Relaxed structures: AuCu2Zn

In AuCu2Zn, every Cu atom was replaced by Li, Ni or Ag. Each began in the structure of AuCu2Zn, and the atoms and the lattice relaxed within its symmetry.

AuCu2Zn (I-4m2), relaxed in optB86b-vdW (VASP):
{"group": "I-4m2", "cell": {"a": 3.795, "c": 7.627}, "sites": [["Au", "2b", 0, 0, 0.5], ["Cu", "2a", 0, 0, 0], ["Cu", "2d", 0, 0.5, 0.75], ["Zn", "2c", 0, 0.5, 0.25]]}

AuCu2Zn (I-4m2), relaxed in TM (VASP):
{"group": "I-4m2", "cell": {"a": 3.758, "c": 7.522}, "sites": [["Au", "2b", 0, 0, 0.5], ["Cu", "2a", 0, 0, 0], ["Cu", "2d", 0, 0.5, 0.75], ["Zn", "2c", 0, 0.5, 0.25]]}

AuCu2Zn (I-4m2), relaxed in LAK (VASP):
{"group": "I-4m2", "cell": {"a": 3.87, "c": 7.7}, "sites": [["Au", "2b", 0, 0, 0.5], ["Cu", "2a", 0, 0, 0], ["Cu", "2d", 0, 0.5, 0.75], ["Zn", "2c", 0, 0.5, 0.25]]}

AuCu2Zn (I-4m2), relaxed in HSE06 (our DFT code):
{"group": "I-4m2", "cell": {"a": 3.828, "c": 7.613}, "sites": [["Au", "2b", 0, 0, 0.5], ["Cu", "2a", 0, 0, 0], ["Cu", "2d", 0, 0.5, 0.75], ["Zn", "2c", 0, 0.5, 0.25]]}

AuCu2Zn (I-4m2), relaxed in HSEsol (our DFT code):
{"group": "I-4m2", "cell": {"a": 3.778, "c": 7.519}, "sites": [["Au", "2b", 0, 0, 0.5], ["Cu", "2a", 0, 0, 0], ["Cu", "2d", 0, 0.5, 0.75], ["Zn", "2c", 0, 0.5, 0.25]]}

AuCu2Zn (I-4m2), relaxed in WC (SIESTA):
{"group": "I-4m2", "cell": {"a": 3.765, "c": 7.51}, "sites": [["Au", "2b", 0, 0, 0.5], ["Cu", "2a", 0, 0, 0], ["Cu", "2d", 0, 0.5, 0.75], ["Zn", "2c", 0, 0.5, 0.25]]}

AuLi2Zn (F-43m), relaxed in PBEsol (our DFT code):
{"group": "F-43m", "cell": {"a": 6.124}, "sites": [["Au", "4b", 0, 0, 0.5], ["Li", "4a", 0, 0, 0], ["Li", "4d", 0.25, 0.25, 0.75], ["Zn", "4c", 0.25, 0.25, 0.25]]}

AuLi2Zn (started in F-43m), relaxed in optB86b-vdW (VASP):
{"group": "I-4m2", "cell": {"a": 4.369, "c": 6.174}, "sites": [["Au", "2b", 0, 0, 0.5], ["Li", "2a", 0, 0, 0], ["Li", "2d", 0, 0.5, 0.75], ["Zn", "2c", 0, 0.5, 0.25]]}

AuLi2Zn (F-43m), relaxed in HSE06 (our DFT code):
{"group": "F-43m", "cell": {"a": 6.213}, "sites": [["Au", "4b", 0, 0, 0.5], ["Li", "4a", 0, 0, 0], ["Li", "4d", 0.25, 0.25, 0.75], ["Zn", "4c", 0.25, 0.25, 0.25]]}

AuLi2Zn (F-43m), relaxed in HSEsol (our DFT code):
{"group": "F-43m", "cell": {"a": 6.144}, "sites": [["Au", "4b", 0, 0, 0.5], ["Li", "4a", 0, 0, 0], ["Li", "4d", 0.25, 0.25, 0.75], ["Zn", "4c", 0.25, 0.25, 0.25]]}

AuLi2Zn (started in F-43m), relaxed in WC (SIESTA):
{"group": "I-4m2", "cell": {"a": 4.317, "c": 6.12}, "sites": [["Au", "2b", 0, 0, 0.5], ["Li", "2a", 0, 0, 0], ["Li", "2d", 0, 0.5, 0.75], ["Zn", "2c", 0, 0.5, 0.25]]}

AuNi2Zn (I-4m2), relaxed in optB86b-vdW (VASP):
{"group": "I-4m2", "cell": {"a": 3.765, "c": 7.316}, "sites": [["Au", "2b", 0, 0, 0.5], ["Ni", "2a", 0, 0, 0], ["Ni", "2d", 0, 0.5, 0.75], ["Zn", "2c", 0, 0.5, 0.25]]}

AuNi2Zn (I-4m2), relaxed in TM (VASP):
{"group": "I-4m2", "cell": {"a": 3.736, "c": 7.247}, "sites": [["Au", "2b", 0, 0, 0.5], ["Ni", "2a", 0, 0, 0], ["Ni", "2d", 0, 0.5, 0.75], ["Zn", "2c", 0, 0.5, 0.25]]}

AuNi2Zn (I-4m2), relaxed in LAK (VASP):
{"group": "I-4m2", "cell": {"a": 3.825, "c": 7.407}, "sites": [["Au", "2b", 0, 0, 0.5], ["Ni", "2a", 0, 0, 0], ["Ni", "2d", 0, 0.5, 0.75], ["Zn", "2c", 0, 0.5, 0.25]]}

AuNi2Zn (I-4m2), relaxed in HSE06 (our DFT code):
{"group": "I-4m2", "cell": {"a": 3.778, "c": 7.249}, "sites": [["Au", "2b", 0, 0, 0.5], ["Ni", "2a", 0, 0, 0], ["Ni", "2d", 0, 0.5, 0.75], ["Zn", "2c", 0, 0.5, 0.25]]}

AuNi2Zn (I-4m2), relaxed in HSEsol (our DFT code):
{"group": "I-4m2", "cell": {"a": 3.735, "c": 7.168}, "sites": [["Au", "2b", 0, 0, 0.5], ["Ni", "2a", 0, 0, 0], ["Ni", "2d", 0, 0.5, 0.75], ["Zn", "2c", 0, 0.5, 0.25]]}

AuNi2Zn (I-4m2), relaxed in WC (SIESTA):
{"group": "I-4m2", "cell": {"a": 3.726, "c": 7.265}, "sites": [["Au", "2b", 0, 0, 0.5], ["Ni", "2a", 0, 0, 0], ["Ni", "2d", 0, 0.5, 0.75], ["Zn", "2c", 0, 0.5, 0.25]]}

AuAg2Zn (I-4m2), relaxed in PBEsol (our DFT code):
{"group": "I-4m2", "cell": {"a": 4.025, "c": 7.925}, "sites": [["Ag", "2a", 0, 0, 0], ["Ag", "2d", 0, 0.5, 0.75], ["Au", "2b", 0, 0, 0.5], ["Zn", "2c", 0, 0.5, 0.25]]}

AuAg2Zn (I-4m2), relaxed in optB86b-vdW (VASP):
{"group": "I-4m2", "cell": {"a": 4.069, "c": 7.978}, "sites": [["Ag", "2a", 0, 0, 0], ["Ag", "2d", 0, 0.5, 0.75], ["Au", "2b", 0, 0, 0.5], ["Zn", "2c", 0, 0.5, 0.25]]}

AuAg2Zn (I-4m2), relaxed in TM (VASP):
{"group": "I-4m2", "cell": {"a": 4.031, "c": 7.929}, "sites": [["Ag", "2a", 0, 0, 0], ["Ag", "2d", 0, 0.5, 0.75], ["Au", "2b", 0, 0, 0.5], ["Zn", "2c", 0, 0.5, 0.25]]}

AuAg2Zn (I-4m2), relaxed in LAK (VASP):
{"group": "I-4m2", "cell": {"a": 4.242, "c": 8.062}, "sites": [["Ag", "2a", 0, 0, 0], ["Ag", "2d", 0, 0.5, 0.75], ["Au", "2b", 0, 0, 0.5], ["Zn", "2c", 0, 0.5, 0.25]]}

AuAg2Zn (I-4m2), relaxed in HSE06 (our DFT code):
{"group": "I-4m2", "cell": {"a": 4.101, "c": 8.007}, "sites": [["Ag", "2a", 0, 0, 0], ["Ag", "2d", 0, 0.5, 0.75], ["Au", "2b", 0, 0, 0.5], ["Zn", "2c", 0, 0.5, 0.25]]}

AuAg2Zn (I-4m2), relaxed in HSEsol (our DFT code):
{"group": "I-4m2", "cell": {"a": 4.04, "c": 7.912}, "sites": [["Ag", "2a", 0, 0, 0], ["Ag", "2d", 0, 0.5, 0.75], ["Au", "2b", 0, 0, 0.5], ["Zn", "2c", 0, 0.5, 0.25]]}

AuAg2Zn (I-4m2), relaxed in WC (SIESTA):
{"group": "I-4m2", "cell": {"a": 4.047, "c": 7.831}, "sites": [["Ag", "2a", 0, 0, 0], ["Ag", "2d", 0, 0.5, 0.75], ["Au", "2b", 0, 0, 0.5], ["Zn", "2c", 0, 0.5, 0.25]]}

AuAg2Zn (I-4m2), held on the lattice of AuCu2Zn, relaxed in r2SCAN (our DFT code):
{"group": "I-4m2", "cell": {"a": 3.781, "c": 7.574}, "sites": [["Ag", "2a", 0, 0, 0], ["Ag", "2d", 0, 0.5, 0.75], ["Au", "2b", 0, 0, 0.5], ["Zn", "2c", 0, 0.5, 0.25]]}

AuAg2Zn (I-4m2), held on the lattice of AuCu2Zn, relaxed in PBEsol (our DFT code):
{"group": "I-4m2", "cell": {"a": 3.758, "c": 7.541}, "sites": [["Ag", "2a", 0, 0, 0], ["Ag", "2d", 0, 0.5, 0.75], ["Au", "2b", 0, 0, 0.5], ["Zn", "2c", 0, 0.5, 0.25]]}

AuAg2Zn (I-4m2), held on the lattice of AuCu2Zn, relaxed in optB86b-vdW (VASP):
{"group": "I-4m2", "cell": {"a": 3.794, "c": 7.627}, "sites": [["Ag", "2a", 0, 0, 0], ["Ag", "2d", 0, 0.5, 0.75], ["Au", "2b", 0, 0, 0.5], ["Zn", "2c", 0, 0.5, 0.25]]}

AuAg2Zn (I-4m2), held on the lattice of AuCu2Zn, relaxed in TM (VASP):
{"group": "I-4m2", "cell": {"a": 3.758, "c": 7.521}, "sites": [["Ag", "2a", 0, 0, 0], ["Ag", "2d", 0, 0.5, 0.75], ["Au", "2b", 0, 0, 0.5], ["Zn", "2c", 0, 0.5, 0.25]]}

AuAg2Zn (I-4m2), held on the lattice of AuCu2Zn, relaxed in LAK (VASP):
{"group": "I-4m2", "cell": {"a": 3.87, "c": 7.7}, "sites": [["Ag", "2a", 0, 0, 0], ["Ag", "2d", 0, 0.5, 0.75], ["Au", "2b", 0, 0, 0.5], ["Zn", "2c", 0, 0.5, 0.25]]}

AuAg2Zn (I-4m2), held on the lattice of AuCu2Zn, relaxed in HSE06 (our DFT code):
{"group": "I-4m2", "cell": {"a": 3.828, "c": 7.615}, "sites": [["Ag", "2a", 0, 0, 0], ["Ag", "2d", 0, 0.5, 0.75], ["Au", "2b", 0, 0, 0.5], ["Zn", "2c", 0, 0.5, 0.25]]}

AuAg2Zn (I-4m2), held on the lattice of AuCu2Zn, relaxed in HSEsol (our DFT code):
{"group": "I-4m2", "cell": {"a": 3.778, "c": 7.52}, "sites": [["Ag", "2a", 0, 0, 0], ["Ag", "2d", 0, 0.5, 0.75], ["Au", "2b", 0, 0, 0.5], ["Zn", "2c", 0, 0.5, 0.25]]}

AuAg2Zn (I-4m2), held on the lattice of AuCu2Zn, relaxed in WC (SIESTA):
{"group": "I-4m2", "cell": {"a": 3.766, "c": 7.506}, "sites": [["Ag", "2a", 0, 0, 0], ["Ag", "2d", 0, 0.5, 0.75], ["Au", "2b", 0, 0, 0.5], ["Zn", "2c", 0, 0.5, 0.25]]}
